Computed properties of NbAgAu3 (Cm)

NbAgAu3 was derived from NbAu4 (I4/m) by replacing 25% of the Au by Ag in an ordered pattern.

How was it computed?
r2SCAN: meta-GGA DFT (our DFT code), gave the structure
PBEsol: plane-wave DFT (our DFT code), relaxed for itself
PET-OMat-S: machine-learned potential, relaxed for itself
vdW-DF2: plane-wave DFT (VASP), relaxed for itself

Computing times, on virtual CPUs of a shared AMD EPYC server
Method | k-points | One run
r2SCAN (our DFT code) | 10×10×10 | 3.4 min on 1 CPU
PBEsol (our DFT code) | 10×10×10 | 1.9 min on 1 CPU
vdW-DF2 (VASP) | 10×10×10 | not given
r2SCAN+SOC (our DFT code) | 10×10×10 | 1.9 min on 4 CPUs
PET-OMat-S | n/a | under 1 s on 1 CPU
PBEsol+DMFT (w2dynamics) | 10×10×10 | not given
One run is the wall time to compute the 5-atom cell from scratch, at fixed geometry with those k-points, plus any analysis of its bands, orbitals and charges, which differs between methods. DMFT's k-points and times are for primitive cells, which can have fewer atoms, and one run covers its bands and all the iterations of its loop.

vdW-DF2 is the second nonlocal van der Waals functional, made for molecules. The density of states is a broadened average over interpolated bands, and can be 20% or more from the value at the Fermi level itself.

Where are the atoms?
The crystal is monoclinic (Cm). Its primitive cell in POSCAR format:
NbAgAu3
1.0
-2.1104 -3.1286 -3.2086
-2.1104 3.1286 3.2086
2.1104 3.207 -3.2879
Nb Ag Au
1 1 3
Direct
0.0075 0.9919 0.9994
0.1968 0.4013 0.5981
0.7946 0.6104 0.4051
0.6037 0.2042 0.8079
0.3974 0.7922 0.1896

What does the calculation predict?
Property | r2SCAN | PBEsol | PET-OMat-S | vdW-DF2
Formation energy (eV/atom) | 0.018 | −0.012 | −0.001 | 0.052
Volume per atom (Å³) | 17.37 | 16.89 | 17.81 | 19.85
Bulk modulus (GPa) | n/a | 176 | 136 | n/a
Density of states within 0.4 eV of E_F (states/eV per atom) | 0.71 | 0.76 | n/a | 0.90
Shear modulus (GPa) | n/a | 37 | 31 | n/a
Debye temperature from elasticity (K) | n/a | 202 | 188 | n/a

It has no band gap in r2SCAN, and the states at the Fermi level are mainly Nb d. Dynamical mean-field theory (PBEsol+DMFT in w2dynamics; U = 3 eV and J = 0.48 eV on Nb d) describes the paramagnet at 600 K. Such results depend on U and J. The paramagnet is a Fermi liquid. It has a mass enhancement of 1.3 and no large unscreened d moment.

What is known of its stability?
At 0 K, r2SCAN finds no imaginary vibration at the zone centre. Its r2SCAN energy of mixing from NbAu4 and NbAg4 in the I4/m structure is −43 meV/atom.